Relaxed structures from a DFT study of N on O's site in PbTiO3 (P4mm)

They can include metastable forms and reference structures, such as a clean host or a free molecule. Learned potentials proposed many of the starting structures, and made any amorphous part.

A periodic cell (NO35Pb12Ti12, net moment 1 μB), relaxed in HSE06:
60
Lattice="7.6846 -3.8423 4.4826 3.8423 7.6846 -4.4826 -3.8423 7.6846 4.4826" pbc="T T T"
Pb 3.868 7.684 -4.384
O 3.87 5.776 -2.798
Ti 5.761 5.705 -2.279
O 1.936 1.939 -0.671
O 1.934 5.761 -0.645
O 1.933 9.602 -0.648
O 5.755 5.678 -0.548
Pb 0.016 3.846 0.111
Pb 3.838 3.845 0.134
Pb 7.681 3.831 0.128
Pb 0.001 7.689 0.102
Pb 3.862 7.687 0.115
Pb 7.674 7.68 0.115
Pb 0.009 11.528 0.102
Pb 3.833 11.53 0.13
O 9.623 3.837 1.647
O 0.002 5.77 1.647
O 0.003 9.598 1.642
O 5.754 0.002 1.664
O 0.028 1.904 1.686
O 3.815 1.9 1.719
O 7.686 1.916 1.674
O 5.748 3.823 1.69
O 1.915 3.876 1.666
O 7.691 5.745 1.667
O 3.839 5.769 1.679
O 1.921 7.687 1.652
O 5.772 7.684 1.662
O 3.841 9.6 1.675
O 1.917 11.496 1.656
N 1.92 0 1.759
Ti 5.76 1.908 2.143
Ti 9.615 1.924 2.12
Ti 1.918 5.782 2.134
Ti 5.762 5.759 2.118
Ti 9.613 5.757 2.116
Ti 1.919 9.594 2.132
Ti 5.767 9.614 2.11
Ti 1.918 1.979 2.205
O -1.909 5.756 3.81
O 5.774 5.775 3.839
O 5.793 9.62 3.832
O 5.795 -1.922 3.856
O 5.777 1.902 3.863
O 1.912 2.001 3.937
O 1.907 5.782 3.856
O 1.907 9.599 3.853
Pb 3.835 3.856 4.601
Pb -0.06 7.685 4.596
Pb 3.832 7.691 4.597
O 5.769 -0.014 6.133
O 3.845 1.921 6.13
O 5.761 3.848 6.131
O 3.839 5.78 6.138
O 5.781 7.699 6.123
O 1.916 3.864 6.159
O -0.026 5.781 6.197
Ti 5.769 1.921 6.576
Ti 1.922 5.776 6.618
Ti 5.771 5.772 6.58

A periodic cell (NO35Pb12Ti12, charge +1), relaxed in HSE06:
60
Lattice="7.6846 -3.8423 4.4826 3.8423 7.6846 -4.4826 -3.8423 7.6846 4.4826" pbc="T T T"
Pb 3.766 7.662 -4.297
O 3.814 5.678 -2.741
Ti 5.771 5.739 -2.353
O 5.811 5.728 -0.631
O 1.887 5.811 -0.573
O 1.953 9.627 -0.606
O 1.908 1.934 -0.452
Pb 3.977 3.984 0.059
Pb 3.802 7.68 0.118
Pb 7.705 7.672 0.141
Pb 7.708 3.869 0.153
Pb -0.025 7.731 0.166
Pb -0.022 11.512 0.182
Pb 3.829 11.549 0.151
O 3.888 2.035 1.538
O -0.045 2.027 1.565
Ti 1.916 2.061 1.562
O 1.948 11.497 1.633
O 5.744 0.011 1.714
O 7.679 1.936 1.71
O 1.907 3.917 1.682
O 5.791 3.902 1.659
O 9.637 3.854 1.733
O -0.036 5.817 1.716
O 3.852 5.795 1.677
O 7.704 5.79 1.712
O 1.907 7.714 1.696
O 5.783 7.719 1.666
O 3.883 9.597 1.667
N 1.927 0.039 1.794
O -0.032 9.622 1.773
Ti 5.748 1.976 2.11
Ti 1.921 5.811 2.148
Ti 9.589 1.931 2.19
Ti 5.774 5.808 2.159
Ti 9.616 5.803 2.156
Ti 1.958 9.609 2.152
Ti 5.776 9.608 2.234
Ti -1.916 9.636 2.252
O 1.93 0.852 2.969
O 5.73 1.989 3.838
O 5.731 -1.916 3.874
O 1.946 5.801 3.87
O 5.742 5.773 3.881
O 1.999 9.642 3.867
O -1.927 5.795 3.956
O 5.764 9.584 3.954
Pb 7.532 0.173 4.569
Pb 0.09 7.657 4.632
Pb 3.902 3.907 4.673
Pb 3.847 7.693 4.658
O 0.032 5.694 6.132
O 5.748 0.065 6.21
O 3.828 1.944 6.201
O 1.936 3.811 6.186
O 5.729 3.887 6.223
O 3.853 5.753 6.21
O 5.716 7.654 6.263
Ti 1.924 5.748 6.641
Ti 5.737 1.954 6.709

A periodic cell (NO35Pb12Ti12, charge +3, net moment 2 μB), relaxed in HSE06:
60
Lattice="7.6846 -3.8423 4.4826 3.8423 7.6846 -4.4826 -3.8423 7.6846 4.4826" pbc="T T T"
O 3.881 5.754 -2.797
Ti 5.776 5.574 -2.405
O 5.804 5.662 -0.678
O 1.93 5.826 -0.594
O 1.997 9.604 -0.608
O 1.908 1.979 -0.469
Pb 11.339 3.79 0.041
Pb 4.029 4.041 0.014
Pb -0.043 7.74 0.128
Pb -0.042 11.49 0.12
Pb 3.862 11.522 0.119
Pb 7.689 3.87 0.184
Pb 3.766 7.661 0.179
Pb 7.738 7.631 0.253
Ti 1.909 2.241 1.393
O 0.042 1.976 1.588
O 3.8 1.995 1.561
O 1.947 11.452 1.647
O 5.731 0.014 1.681
O 7.675 1.93 1.746
O 5.754 3.889 1.676
O 9.651 3.859 1.689
O 1.893 3.96 1.661
O -0.034 5.826 1.704
O 3.842 5.793 1.703
O 1.905 7.71 1.698
O 3.876 9.592 1.71
O 7.706 5.766 1.762
O 5.784 7.703 1.757
O -0.027 9.606 1.756
N 1.942 0.07 2.081
Ti 5.706 1.969 2.097
Ti 9.598 1.946 2.171
Ti 1.906 5.848 2.151
Ti 5.768 5.797 2.214
Ti 9.659 5.78 2.162
Ti 1.949 9.578 2.171
Ti 5.765 9.602 2.253
O 1.949 0.867 3.024
O 5.711 1.96 3.83
O 5.747 -1.924 3.866
O 1.89 5.848 3.88
O 5.753 5.754 3.941
O 1.942 9.597 3.893
O -1.903 5.782 3.97
O 5.798 9.642 3.984
Pb 7.453 0.244 4.476
Pb 0.192 7.629 4.503
Pb 3.9 3.889 4.682
Pb 3.862 7.71 4.668
O -0.017 5.752 6.099
O 5.775 0.045 6.203
O 3.826 1.945 6.238
O 1.916 3.826 6.195
O 5.722 3.889 6.239
O 3.852 5.776 6.213
O 5.771 7.674 6.235
Ti 1.916 5.759 6.626
Ti 5.748 1.959 6.729
Ti 5.775 5.804 6.686

A periodic cell (NO35Pb12Ti12, charge +2, net moment 1 μB), relaxed in DD-RSH-CAM:
60
Lattice="7.6846 -3.8423 4.4826 3.8423 7.6846 -4.4826 -3.8423 7.6846 4.4826" pbc="T T T"
O 3.864 5.749 -2.758
Ti 5.767 5.649 -2.337
O 5.799 5.689 -0.627
O 1.912 5.827 -0.593
O 1.973 9.627 -0.621
O 1.912 1.949 -0.463
Pb 11.365 3.813 0.09
Pb 3.989 3.998 0.076
Pb 7.689 3.865 0.188
Pb -0.035 7.738 0.163
Pb 3.79 7.67 0.174
Pb 7.712 7.656 0.208
Pb -0.028 11.503 0.176
Pb 3.826 11.545 0.161
O 3.852 2.009 1.543
Ti 1.911 2.106 1.49
O -0.012 2.003 1.564
O 5.744 0.01 1.681
O 7.683 1.933 1.727
O 1.904 3.925 1.663
O 5.774 3.89 1.676
O 9.638 3.86 1.7
O -0.036 5.82 1.702
O 3.848 5.798 1.694
O 7.707 5.785 1.727
O 1.909 7.705 1.697
O 5.785 7.718 1.723
O 3.879 9.598 1.704
O 1.947 11.476 1.662
O -0.029 9.61 1.771
N 1.927 0.065 1.87
Ti 5.731 1.966 2.106
Ti 1.911 5.806 2.141
Ti 9.599 1.945 2.186
Ti 5.774 5.803 2.18
Ti 9.636 5.796 2.155
Ti -1.91 9.641 2.248
Ti 1.952 9.585 2.165
Ti 5.771 9.612 2.244
O 1.936 0.83 2.927
O 5.725 1.965 3.823
O 5.743 -1.925 3.855
O -1.914 5.776 3.928
O 1.899 5.829 3.859
O 5.755 5.768 3.89
O 1.963 9.596 3.871
O 5.798 9.63 3.958
Pb 7.508 0.201 4.547
Pb 0.177 7.641 4.536
Pb 3.906 3.91 4.695
Pb 3.873 7.7 4.681
O -0.012 5.749 6.133
O 5.753 0.055 6.192
O 3.821 1.956 6.215
O 1.919 3.834 6.197
O 5.726 3.894 6.232
O 3.857 5.771 6.221
O 5.761 7.674 6.258
Ti 1.914 5.76 6.633
Ti 5.741 1.955 6.704

A periodic cell (NO35Pb12Ti12, charge +1, net moment 2 μB), relaxed in DD-RSH-CAM:
60
Lattice="7.6846 -3.8423 4.4826 3.8423 7.6846 -4.4826 -3.8423 7.6846 4.4826" pbc="T T T"
O 3.868 5.753 -2.8
Ti 5.759 5.584 -2.335
O 1.933 9.605 -0.652
O 1.926 1.952 -0.617
O 5.748 5.695 -0.629
O 1.933 5.765 -0.641
Pb 11.398 3.839 0.073
Pb -0.024 3.883 0.111
Pb 3.848 3.868 0.134
Pb -0.031 7.691 0.117
Pb 3.855 7.687 0.129
Pb -0.027 11.494 0.104
Pb 3.846 11.508 0.13
Pb 7.68 3.837 0.171
Pb 7.689 7.692 0.155
O 9.627 3.839 1.639
O 1.918 7.689 1.639
O 5.737 -0.004 1.67
O 0.025 1.928 1.679
O 3.815 1.932 1.701
O 7.684 1.917 1.692
O 5.749 3.84 1.685
O 1.914 3.923 1.687
O 7.692 5.746 1.67
O -0.006 5.786 1.674
O 3.841 5.786 1.69
O 5.783 7.689 1.672
O -0.004 9.583 1.677
O 3.847 9.587 1.691
O 1.919 11.447 1.679
N 1.923 -0.002 1.812
Ti 5.756 1.932 2.143
Ti 9.618 1.909 2.14
Ti 1.917 2.098 2.147
Ti 1.911 5.822 2.138
Ti 5.761 5.771 2.133
Ti 9.615 5.776 2.127
Ti 1.912 9.553 2.141
Ti 5.771 9.61 2.126
O 5.814 -1.983 3.849
O 5.77 1.925 3.848
O 5.781 5.776 3.842
O 5.829 9.657 3.839
O 1.91 1.978 3.854
O -1.919 5.734 3.854
O 1.869 5.871 3.856
O 1.863 9.511 3.857
Pb 3.875 3.851 4.646
Pb 0.127 7.683 4.581
Pb 3.865 7.676 4.645
O 5.764 -0.001 6.145
O 3.845 1.922 6.137
O 1.926 3.847 6.15
O 5.745 3.849 6.171
O -0.022 5.744 6.188
O 3.837 5.78 6.165
O 5.778 7.688 6.158
Ti 5.767 1.927 6.636
Ti 1.923 5.745 6.618
Ti 5.772 5.763 6.65

A periodic cell (NO35Pb12Ti12, charge -1), relaxed in DD-RSH-CAM:
60
Lattice="7.6846 -3.8423 4.4826 3.8423 7.6846 -4.4826 -3.8423 7.6846 4.4826" pbc="T T T"
Pb 3.939 7.683 -4.275
O 3.828 5.706 -2.788
Ti 5.767 5.797 -2.306
O 1.923 1.944 -0.667
O 1.918 5.759 -0.651
O 5.778 5.742 -0.579
O 1.922 9.611 -0.648
Pb 7.691 3.847 0.138
Pb 0.009 7.687 0.147
Pb 3.857 7.69 0.129
Pb 7.66 7.685 0.119
Pb 0.015 11.536 0.15
Pb 0.018 3.833 0.154
Pb 3.833 3.84 0.154
Pb 3.834 11.53 0.154
O 1.917 3.874 1.647
N 1.923 0 1.721
O 5.747 0.004 1.697
O 7.682 1.917 1.666
O -0.013 1.974 1.69
O 3.86 1.98 1.696
O 5.785 3.85 1.678
O 9.619 3.841 1.691
O -0.004 5.77 1.662
O 3.847 5.765 1.672
O 7.692 5.767 1.669
O 1.921 7.687 1.665
O 5.766 7.684 1.661
O -0.006 9.604 1.663
O 3.845 9.599 1.672
O 1.92 11.501 1.652
Ti 5.76 1.929 2.142
Ti 9.606 1.917 2.125
Ti 1.922 5.759 2.131
Ti 5.768 5.763 2.12
Ti 9.61 5.772 2.128
Ti 1.924 9.612 2.135
Ti 5.766 9.607 2.131
Ti 1.922 1.88 2.173
O 5.771 1.937 3.848
O -1.915 5.747 3.819
O 1.938 5.735 3.837
O 5.766 5.765 3.829
O 1.945 9.633 3.84
O 5.75 9.581 3.835
O 5.758 -1.91 3.854
O 1.929 1.941 3.901
Pb 3.816 3.839 4.619
Pb 3.82 7.689 4.621
Pb -0.097 7.682 4.692
O 5.753 0.01 6.146
O 5.758 3.847 6.144
O 3.833 5.764 6.145
O 5.74 7.678 6.137
O 3.842 1.919 6.153
O 1.931 3.837 6.167
O 0.019 5.708 6.178
Ti 5.76 1.918 6.597
Ti 1.917 5.761 6.633
Ti 5.756 5.767 6.595

A periodic cell (NO35Pb12Ti12, net moment 1 μB), relaxed in DD-RSH-CAM:
60
Lattice="7.6846 -3.8423 4.4826 3.8423 7.6846 -4.4826 -3.8423 7.6846 4.4826" pbc="T T T"
Pb 3.863 7.684 -4.369
O 3.87 5.77 -2.797
Ti 5.76 5.694 -2.278
O 1.935 1.937 -0.686
O 1.934 5.76 -0.659
O 1.932 9.602 -0.662
O 5.755 5.667 -0.559
Pb 0.014 3.848 0.125
Pb 3.839 3.846 0.149
Pb 7.681 3.83 0.145
Pb 0 7.689 0.116
Pb 3.864 7.686 0.128
Pb 7.674 7.681 0.129
Pb 0.007 11.526 0.117
Pb 3.834 11.529 0.145
O 9.624 3.837 1.647
O 0.003 5.772 1.648
O 0.003 9.597 1.643
O 5.753 0.002 1.666
O 0.028 1.91 1.687
O 3.815 1.907 1.719
O 7.686 1.916 1.675
O 5.751 3.824 1.689
O 1.916 3.88 1.668
O 7.693 5.747 1.666
O 3.84 5.77 1.678
O 1.922 7.687 1.651
O 5.772 7.684 1.66
O 3.842 9.599 1.673
O 1.918 11.491 1.659
N 1.921 0 1.774
Ti 5.758 1.909 2.142
Ti 9.616 1.922 2.119
Ti 1.918 5.784 2.132
Ti 5.763 5.759 2.115
Ti 9.614 5.759 2.115
Ti 1.919 9.592 2.13
Ti 5.767 9.614 2.107
Ti 1.917 1.989 2.207
O 5.796 -1.925 3.842
O 5.777 1.902 3.849
O -1.91 5.757 3.794
O 1.907 5.784 3.841
O 5.774 5.775 3.823
O 1.908 9.596 3.838
O 5.794 9.621 3.815
O 1.912 2.012 3.926
Pb 3.836 3.856 4.616
Pb -0.06 7.686 4.61
Pb 3.832 7.691 4.614
O 5.767 -0.012 6.131
O 3.844 1.922 6.129
O 5.761 3.849 6.129
O 3.838 5.779 6.138
O 5.779 7.697 6.124
O 1.918 3.864 6.158
O -0.026 5.775 6.197
Ti 5.768 1.922 6.574
Ti 1.921 5.775 6.617
Ti 5.77 5.771 6.578

A periodic cell (NO35Pb12Ti12, charge +1), relaxed in DD-RSH-CAM:
60
Lattice="7.6846 -3.8423 4.4826 3.8423 7.6846 -4.4826 -3.8423 7.6846 4.4826" pbc="T T T"
Pb 3.76 7.661 -4.286
O 3.813 5.679 -2.746
Ti 5.769 5.736 -2.358
O 5.807 5.728 -0.649
O 1.888 5.816 -0.588
O 1.959 9.63 -0.624
O 1.909 1.942 -0.453
Pb 3.983 3.989 0.072
Pb 3.805 7.684 0.134
Pb 7.708 3.871 0.166
Pb -0.025 7.732 0.184
Pb 7.697 7.675 0.157
Pb -0.025 11.51 0.198
Pb 3.831 11.546 0.174
O 3.889 2.036 1.527
Ti 1.916 2.059 1.544
O -0.045 2.029 1.553
O 1.948 11.493 1.639
O 5.745 0.01 1.707
O 7.678 1.936 1.708
O 1.908 3.914 1.666
O 5.792 3.903 1.656
O 9.635 3.855 1.729
O -0.038 5.817 1.714
O 3.855 5.798 1.673
O 7.705 5.794 1.709
O 1.91 7.711 1.694
O 5.783 7.72 1.678
O 3.883 9.598 1.681
N 1.927 0.041 1.771
O -0.034 9.62 1.779
Ti 5.747 1.976 2.103
Ti 1.922 5.802 2.142
Ti 9.618 5.805 2.149
Ti 9.588 1.932 2.189
Ti 5.775 5.807 2.159
Ti 1.956 9.605 2.155
Ti 5.776 9.608 2.242
Ti -1.916 9.638 2.263
O 1.93 0.855 2.935
O 5.728 1.989 3.819
O 5.725 -1.909 3.864
O -1.923 5.782 3.947
O 1.947 5.795 3.85
O 5.742 5.769 3.868
O 1.998 9.641 3.856
O 5.762 9.581 3.95
Pb 7.527 0.177 4.581
Pb 0.095 7.653 4.641
Pb 3.904 3.91 4.699
Pb 3.85 7.691 4.672
O 0.032 5.692 6.134
O 5.746 0.067 6.204
O 3.829 1.946 6.216
O 1.937 3.814 6.203
O 5.73 3.889 6.237
O 3.855 5.754 6.221
O 5.719 7.653 6.268
Ti 1.922 5.749 6.645
Ti 5.737 1.951 6.714

A periodic cell (NO35Pb12Ti12, charge +3, net moment 2 μB), relaxed in DD-RSH-CAM:
60
Lattice="7.6846 -3.8423 4.4826 3.8423 7.6846 -4.4826 -3.8423 7.6846 4.4826" pbc="T T T"
O 3.881 5.743 -2.797
Ti 5.776 5.562 -2.408
O 5.799 5.649 -0.692
O 1.931 5.842 -0.614
O 2.002 9.606 -0.626
O 1.907 1.992 -0.478
Pb 4.039 4.048 0.021
Pb 11.333 3.789 0.056
Pb -0.053 7.737 0.147
Pb -0.05 11.488 0.141
Pb 3.867 11.517 0.147
Pb 7.689 3.872 0.19
Pb 3.765 7.665 0.194
Pb 7.737 7.638 0.268
Ti 1.907 2.246 1.384
O 0.034 1.986 1.579
O 3.806 2.005 1.555
O 1.894 3.974 1.648
O 1.946 11.443 1.648
O 5.726 0.01 1.683
O 7.675 1.931 1.737
O 5.759 3.893 1.672
O 9.654 3.864 1.685
O -0.035 5.83 1.705
O 3.846 5.799 1.699
O 1.904 7.717 1.694
O 3.879 9.587 1.724
O 7.708 5.771 1.754
O 5.792 7.707 1.766
O -0.03 9.602 1.762
N 1.942 0.052 2.062
Ti 5.705 1.972 2.087
Ti 1.908 5.852 2.14
Ti 9.598 1.948 2.164
Ti 5.769 5.799 2.206
Ti 9.661 5.785 2.155
Ti 1.952 9.578 2.185
Ti 5.768 9.605 2.263
O 1.948 0.86 2.981
O 5.71 1.957 3.807
O 5.744 -1.918 3.86
O 5.752 5.746 3.919
O 1.883 5.851 3.857
O 1.937 9.585 3.892
O -1.895 5.756 3.964
O 5.806 9.642 3.981
Pb 7.443 0.258 4.484
Pb 0.204 7.622 4.521
Pb 3.909 3.885 4.713
Pb 3.856 7.709 4.688
O -0.014 5.735 6.102
O 5.773 0.05 6.198
O 1.925 3.827 6.207
O 3.849 5.775 6.217
O 5.763 7.671 6.237
O 3.83 1.943 6.254
O 5.719 3.892 6.251
Ti 1.911 5.756 6.635
Ti 5.75 1.957 6.735
Ti 5.771 5.807 6.685

A periodic cell (NO35Pb12Ti12, charge +3), relaxed in HSE06:
60
Lattice="7.6846 -3.8423 4.4826 3.8423 7.6846 -4.4826 -3.8423 7.6846 4.4826" pbc="T T T"
O 3.906 5.816 -2.773
Ti 5.774 5.587 -2.336
O 5.794 5.679 -0.61
O 1.937 5.842 -0.594
O 1.985 9.617 -0.607
O 1.912 1.969 -0.481
Pb 11.321 3.805 -0.004
Pb 4.007 4.022 0.038
Pb -0.046 7.737 0.128
Pb -0.023 11.501 0.132
Pb 3.83 11.547 0.137
Pb 7.68 3.867 0.184
Pb 3.761 7.656 0.202
Pb 7.74 7.637 0.257
Ti 1.906 2.171 1.419
O 0.029 1.959 1.616
O 3.81 1.97 1.597
O 5.738 0.012 1.676
O 7.685 1.929 1.748
O 1.899 3.94 1.659
O 5.754 3.88 1.689
O 9.642 3.866 1.68
O -0.029 5.82 1.693
O 3.841 5.795 1.7
O 7.703 5.774 1.749
O 1.906 7.709 1.695
O 3.874 9.596 1.72
O 1.94 11.456 1.663
O 5.784 7.715 1.756
O -0.023 9.601 1.754
N 1.931 0.054 1.962
Ti 5.71 1.963 2.109
Ti 1.903 5.823 2.141
Ti 9.604 1.961 2.169
Ti 5.769 5.801 2.2
Ti 9.655 5.781 2.16
Ti 1.952 9.581 2.178
Ti 5.761 9.61 2.254
O 1.943 0.767 2.95
O 5.72 1.952 3.841
O 5.753 -1.907 3.872
O -1.894 5.764 3.94
O 1.877 5.832 3.872
O 5.759 5.76 3.925
O 1.933 9.581 3.903
O 5.81 9.642 3.986
Pb 7.48 0.233 4.48
Pb 0.218 7.636 4.464
Pb 3.9 3.901 4.691
Pb 3.869 7.716 4.672
O -0.033 5.795 6.134
O 5.774 0.042 6.189
O 3.819 1.951 6.229
O 1.909 3.845 6.201
O 5.723 3.895 6.228
O 3.855 5.789 6.21
O 5.792 7.689 6.236
Ti 1.908 5.773 6.631
Ti 5.749 1.96 6.702
Ti 5.779 5.807 6.679

A periodic cell (NO35Pb12Ti12, charge +3), relaxed in DD-RSH-CAM:
60
Lattice="7.6846 -3.8423 4.4826 3.8423 7.6846 -4.4826 -3.8423 7.6846 4.4826" pbc="T T T"
O 3.909 5.816 -2.765
Ti 5.771 5.585 -2.328
O 5.786 5.669 -0.613
O 1.94 5.851 -0.604
O 1.984 9.621 -0.621
O 1.912 1.971 -0.473
Pb 11.304 3.799 0.002
Pb 4.009 4.021 0.059
Pb -0.046 7.745 0.143
Pb 7.675 3.865 0.204
Pb 3.768 7.664 0.22
Pb -0.028 11.49 0.152
Pb 3.829 11.541 0.159
Pb 7.733 7.645 0.273
Ti 1.907 2.16 1.414
O 0.029 1.965 1.601
O 3.811 1.972 1.581
O 1.902 3.935 1.64
O 5.739 0.011 1.669
O 7.684 1.93 1.744
O 5.754 3.881 1.691
O 9.638 3.869 1.68
O -0.031 5.823 1.689
O 3.845 5.802 1.696
O 7.705 5.784 1.743
O 1.911 7.703 1.696
O 3.874 9.598 1.732
O 1.941 11.454 1.671
O 5.785 7.718 1.762
O -0.028 9.6 1.762
N 1.93 0.053 1.922
Ti 5.712 1.962 2.107
Ti 1.903 5.809 2.13
Ti 9.603 1.961 2.175
Ti 5.773 5.801 2.198
Ti 9.657 5.784 2.157
Ti 1.947 9.578 2.176
Ti 5.763 9.611 2.254
O 1.942 0.753 2.905
O 5.726 1.943 3.825
O 5.749 -1.908 3.859
O -1.895 5.759 3.922
O 1.869 5.836 3.851
O 5.762 5.763 3.909
O 1.933 9.571 3.887
O 5.815 9.653 3.974
Pb 7.481 0.236 4.498
Pb 0.236 7.629 4.458
Pb 3.901 3.908 4.708
Pb 3.88 7.713 4.689
O -0.039 5.79 6.143
O 5.767 0.044 6.181
O 3.819 1.958 6.236
O 1.911 3.85 6.213
O 5.723 3.9 6.234
O 3.858 5.786 6.22
O 5.792 7.691 6.246
Ti 1.908 5.776 6.634
Ti 5.749 1.962 6.704
Ti 5.777 5.808 6.706
